Relaxed structures: MgMoO4

In MgMoO4, one Mg atom in 4 (site 2 of 2) was replaced by Si, P or Ta. All runs used one cell of 24 atoms, in which the atoms and the lattice relaxed.

Si substituting for Mg (site 2 of 2) in MgMoO4 (C2/m), 1 in 4, spin-polarized, relaxed in r2SCAN:
24
Lattice="4.9096 -4.5428 -0.1727 4.9854 4.6238 -0.1523 -2.089 -0.0022 6.6796" pbc="T T T"
O 6.049 -1.326 -0.193
Mg 5.079 2.994 -0.089
O 6.284 1.458 0.238
Mo 7.055 -0.065 0.41
O 1.345 0.094 0.503
O 4.758 -3.203 1.86
O 4.967 3.4 1.928
O 7.323 -0.33 2.149
Si 1.238 0.086 2.314
O 2.523 -1.152 2.471
O 2.442 1.386 2.453
Mo 3.822 -2.223 3.145
Mo 3.837 2.393 3.08
O 5.073 1.313 3.66
O 5.1 -1.32 3.865
Mg 6.584 0.014 4.007
O 0.917 0.147 4.033
O 3.03 -3.162 4.459
O 3.239 3.178 4.592
Mo 0.797 0.09 5.887
O 6.5 0.016 6.094
O 1.329 -1.525 6.325
Mg 2.767 -2.917 6.494
O 1.547 1.564 6.501

Si substituting for Mg (site 2 of 2) in MgMoO4 (C2/m), 1 in 4, spin-polarized, relaxed in PBEsol:
24
Lattice="4.8901 -4.5442 -0.1762 4.9775 4.6379 -0.1525 -2.0853 -0.0025 6.6965" pbc="T T T"
O 6.043 -1.332 -0.187
Mg 5.077 2.998 -0.092
O 6.284 1.464 0.263
Mo 7.044 -0.069 0.425
O 1.341 0.1 0.498
O 4.737 -3.203 1.86
O 4.953 3.417 1.927
O 7.315 -0.345 2.169
Si 1.231 0.092 2.315
O 2.512 -1.144 2.481
O 2.441 1.392 2.46
Mo 3.816 2.422 3.077
Mo 3.804 -2.226 3.151
O 5.05 1.335 3.657
O 5.075 -1.309 3.872
Mg 6.556 0.028 4.016
O 0.907 0.158 4.045
O 3.019 -3.168 4.469
O 3.246 3.199 4.605
Mo 0.768 0.098 5.885
O 6.482 0.02 6.106
O 1.32 -1.505 6.33
Mg 2.748 -2.916 6.506
O 1.552 1.549 6.503

Si substituting for Mg (site 2 of 2) in MgMoO4 (C2/m), 1 in 4, spin-polarized, relaxed in r2SCAN+rVV10:
24
Lattice="4.8876 -4.5254 -0.1843 4.9674 4.6108 -0.1641 -2.0968 -0.0032 6.6681" pbc="T T T"
Mg 5.061 2.987 -0.1
O 6.268 1.465 0.237
Mo 7.026 -0.064 0.392
O 1.334 0.099 0.495
O 4.725 -3.189 1.831
O 4.945 3.39 1.907
O 7.295 -0.337 2.132
Si 1.224 0.091 2.301
O 2.419 1.394 2.437
O 2.509 -1.139 2.459
Mo 3.802 -2.218 3.131
Mo 3.817 2.391 3.061
O 5.048 1.3 3.634
O 5.092 -1.332 3.854
Mg 6.554 0.011 3.982
O 0.899 0.158 4.017
O 3.004 -3.155 4.444
O 3.236 3.169 4.582
Mo 0.771 0.093 5.869
O 6.457 0.015 6.058
O 1.286 -1.528 6.298
O 3.91 -1.312 6.447
Mg 2.729 -2.904 6.466
O 1.523 1.564 6.497

P substituting for Mg (site 2 of 2) in MgMoO4 (C2/m), 1 in 4, spin-polarized, relaxed in r2SCAN:
24
Lattice="5.2807 -4.5921 0.0851 5.2807 4.5921 0.0851 -1.8919 0 6.8442" pbc="T T T"
O 6.629 -1.43 0.299
O 6.629 1.43 0.299
Mo 7.51 0 0.769
O 4.891 -2.954 2.069
O 4.891 2.954 2.069
O 7.678 0 2.51
P 1.898 0 2.8
O 2.878 -1.23 3.042
O 2.878 1.23 3.042
Mo 4.405 -2.21 3.573
Mo 4.405 2.21 3.573
O 1.059 0 4.242
O 5.768 -1.392 4.314
O 5.768 1.392 4.314
Mg 7.299 0 4.527
O 3.553 -3.174 4.846
O 3.553 3.174 4.846
Mo 1.132 0 6.117
O 1.966 -1.416 6.645
O 1.966 1.416 6.645
O 7.249 0 6.733
O -0.515 0 6.765
Mg 3.38 -2.941 6.912
Mg 3.38 2.941 6.912

P substituting for Mg (site 2 of 2) in MgMoO4 (C2/m), 1 in 4, spin-polarized, relaxed in PBEsol:
24
Lattice="5.2663 -4.6059 0.0744 5.2663 4.6059 0.0744 -1.9006 0 6.8439" pbc="T T T"
O 6.616 -1.431 0.282
O 6.616 1.431 0.282
Mo 7.497 0 0.751
O 4.881 -2.974 2.067
O 4.881 2.974 2.067
O 7.659 0 2.494
P 1.859 0 2.786
O 2.857 -1.234 3.019
O 2.857 1.234 3.019
Mo 4.373 -2.21 3.556
Mo 4.373 2.21 3.556
O 5.726 -1.38 4.295
O 1.051 0 4.252
O 5.726 1.38 4.295
Mg 7.271 0 4.508
O 3.534 -3.184 4.831
O 3.534 3.184 4.831
Mo 1.123 0 6.122
O 1.959 -1.423 6.644
O 1.959 1.423 6.644
O 7.225 0 6.712
O -0.525 0 6.785
Mg 3.364 -2.951 6.903
Mg 3.364 2.951 6.903

P substituting for Mg (site 2 of 2) in MgMoO4 (C2/m), 1 in 4, spin-polarized, relaxed in r2SCAN+rVV10:
24
Lattice="5.2644 -4.5536 0.0667 5.2644 4.5536 0.0667 -1.9096 0 6.8228" pbc="T T T"
O 6.622 -1.429 0.278
O 6.622 1.429 0.278
Mo 7.502 0 0.75
O 4.871 -2.926 2.047
O 4.871 2.926 2.047
O 7.665 0 2.491
P 1.847 0 2.758
O 2.83 -1.23 2.988
O 2.83 1.23 2.988
Mo 4.37 -2.179 3.545
Mo 4.37 2.179 3.545
O 1.023 0 4.209
O 5.741 -1.38 4.291
O 5.741 1.38 4.291
Mg 7.264 0 4.494
O 3.525 -3.142 4.818
O 3.525 3.142 4.818
Mo 1.109 0 6.081
O 1.944 -1.415 6.608
O 1.944 1.415 6.608
O -0.531 0 6.742
O 7.219 0 6.686
Mg 3.354 -2.92 6.879
Mg 3.354 2.92 6.879

P substituting for Mg (site 2 of 2) in MgMoO4 (C2/m), 1 in 4, spin-polarized, relaxed in HSE06:
24
Lattice="5.291 -4.6216 0.1101 5.291 4.6216 0.1101 -1.8632 0 6.8439" pbc="T T T"
O 6.633 -1.42 0.328
O 6.633 1.42 0.328
Mo 7.509 0 0.793
O 4.907 -2.951 2.1
O 4.907 2.951 2.1
O 7.682 0 2.52
P 1.943 0 2.842
O 2.925 -1.223 3.083
O 2.925 1.223 3.083
Mo 4.431 -2.216 3.596
Mo 4.431 2.216 3.596
O 5.78 -1.392 4.327
O 1.125 0 4.286
O 5.78 1.392 4.327
Mg 7.33 0 4.551
O 3.585 -3.187 4.856
O 3.585 3.187 4.856
Mo 1.17 0 6.146
O 1.994 -1.405 6.672
O 1.994 1.405 6.672
O -0.477 0 6.758
O 7.276 0 6.776
Mg 3.417 -2.953 6.932
Mg 3.417 2.953 6.932

Ta substituting for Mg (site 2 of 2) in MgMoO4 (C2/m), 1 in 4, spin-polarized, relaxed in r2SCAN:
24
Lattice="5.1214 -4.6186 -0.1552 5.1214 4.6186 -0.1552 -2.1445 0 6.8778" pbc="T T T"
O 6.413 -1.417 0.036
O 6.413 1.417 0.036
O 1.357 0 0.333
Mo 7.313 0 0.46
O 4.999 -3.22 1.878
O 4.999 3.22 1.878
O 7.597 0 2.217
Ta 1.352 0 2.396
O 2.699 -1.358 2.599
O 2.699 1.358 2.599
Mo 4.071 -2.407 3.344
Mo 4.071 2.407 3.344
O 5.346 -1.368 3.914
O 5.346 1.368 3.914
Mg 6.823 0 4.149
O 0.668 0 4.225
O 3.184 -3.208 4.704
O 3.184 3.208 4.704
Mo 0.816 0 6.117
O 6.714 0 6.345
O 1.538 -1.536 6.53
O 1.538 1.536 6.53
Mg 2.946 -2.94 6.717
Mg 2.946 2.94 6.717

Ta substituting for Mg (site 2 of 2) in MgMoO4 (C2/m), 1 in 4, spin-polarized, relaxed in PBEsol:
24
Lattice="5.1134 -4.6068 -0.1515 5.1134 4.6068 -0.1515 -2.1357 0 6.8951" pbc="T T T"
O 6.432 -1.425 0.059
O 6.432 1.425 0.059
O 1.335 0 0.308
Mo 7.321 0 0.482
O 4.966 -3.201 1.874
O 4.966 3.201 1.874
O 7.592 0 2.245
Ta 1.334 0 2.387
O 2.706 -1.356 2.627
O 2.706 1.356 2.627
Mo 4.056 -2.39 3.326
Mo 4.056 2.39 3.326
O 5.305 -1.351 3.958
O 5.305 1.351 3.958
O 0.676 0 4.245
Mg 6.819 0 4.179
O 3.214 -3.196 4.726
O 3.214 3.196 4.726
Mo 0.754 0 6.095
O 6.721 0 6.368
O 1.577 -1.468 6.551
O 1.577 1.468 6.551
Mg 2.946 -2.916 6.723
Mg 2.946 2.916 6.723

Ta substituting for Mg (site 2 of 2) in MgMoO4 (C2/m), 1 in 4, spin-polarized, relaxed in HSE06:
24
Lattice="5.1369 -4.6587 -0.1201 5.1369 4.6587 -0.1201 -2.1057 0 6.8175" pbc="T T T"
Mg 5.114 -2.971 -0.117
Mg 5.114 2.971 -0.117
O 6.424 -1.412 0.038
O 6.424 1.412 0.038
O 1.372 0 0.355
Mo 7.311 0 0.464
O 5.036 -3.258 1.932
O 5.036 3.258 1.932
O 7.571 0 2.199
Ta 1.368 0 2.429
O 2.719 -1.347 2.599
O 2.719 1.347 2.599
Mo 4.108 -2.379 3.359
Mo 4.108 2.379 3.359
O 5.376 -1.35 3.902
O 5.376 1.35 3.902
Mg 6.882 0 4.146
O 0.727 0 4.245
O 3.217 -3.234 4.663
O 3.217 3.234 4.663
Mo 0.909 0 6.139
O 6.774 0 6.344
O 1.611 -1.54 6.517
O 1.611 1.54 6.517
